Monoclinic ScAl2Ga2N5 from first principles

This crystal was modelled from ScIn2Ga2N5 (Imm2; itself made from InN by substitution) by replacing In by Al, then rearranging the Sc and Ga atoms into a pattern of space group C2.

HSE06: hybrid DFT (VASP), gave the structure
r2SCAN: meta-GGA DFT (VASP), relaxed for itself
MACE-MPA-0: machine-learned potential, relaxed for itself

Computing times, on virtual CPUs of a shared Intel Xeon server
Method | k-points | One run
HSE06 (VASP) | 3×3×3 | 21 min on 16 CPUs
r2SCAN (VASP) | 5×5×5 | 4.3 min on 6 CPUs
TASK (VASP) | 5×5×5 | 23 min on 4 CPUs
MACE-MPA-0 | n/a | 1 s on 1 CPU
One run is the wall time to compute the 20-atom cell from scratch, at fixed geometry with those k-points, plus any analysis of its bands, orbitals and charges, which differs between methods. Semilocal runs correct the energies, forces and stresses of HSE06 (VASP) for a coarse k-mesh, and a single run's time leaves them out.

The HSE06 k-mesh is coarse, which can put its gap about 0.1 eV off.

Property | Method and value
Band gap (eV) | HSE06 gives 4.25, r2SCAN gives 3.50
Formation energy (eV/atom) | HSE06 gives −1.153, r2SCAN gives −1.255, MACE-MPA-0 gives −1.066
Volume per atom (Å³) | HSE06 gives 11.55, r2SCAN gives 11.59, MACE-MPA-0 gives 11.78
Bulk modulus (GPa) | MACE-MPA-0 gives 162

In HSE06 the gap is direct in this ordered cell.

At 0 K, MACE-MPA-0 finds no imaginary vibration in a supercell of 80 atoms. In HSE06 another ordering, of space group Imm2, lies 4 meV/atom lower.

The crystal is monoclinic (C2). Its primitive cell in POSCAR format:
ScAl2Ga2N5
1.0
3.1941 3.1925 0
3.1937 -3.1922 0
1.597 1.5963 -11.3264
N Sc Ga Al
10 2 4 4
Direct
0.0838 0.262 0.309
0.6072 0.738 0.309
0.4912 0.2377 0.4936
0.0152 0.7623 0.4936
0.9041 0.2416 0.7103
0.3856 0.7584 0.7103
0.3069 0.2505 0.894
0.7991 0.7495 0.894
0.7139 0.2591 0.0933
0.1928 0.7409 0.0933
0.3995 0 0.2009
0.6996 0.5 0.6008
0.8998 0.5 0.2004
0.0035 0 0.993
0.5027 0.5 0.9945
0.1987 0 0.6026
0.2994 0.5 0.4012
0.7994 0 0.4011
0.0985 0.5 0.803
0.5991 0 0.8019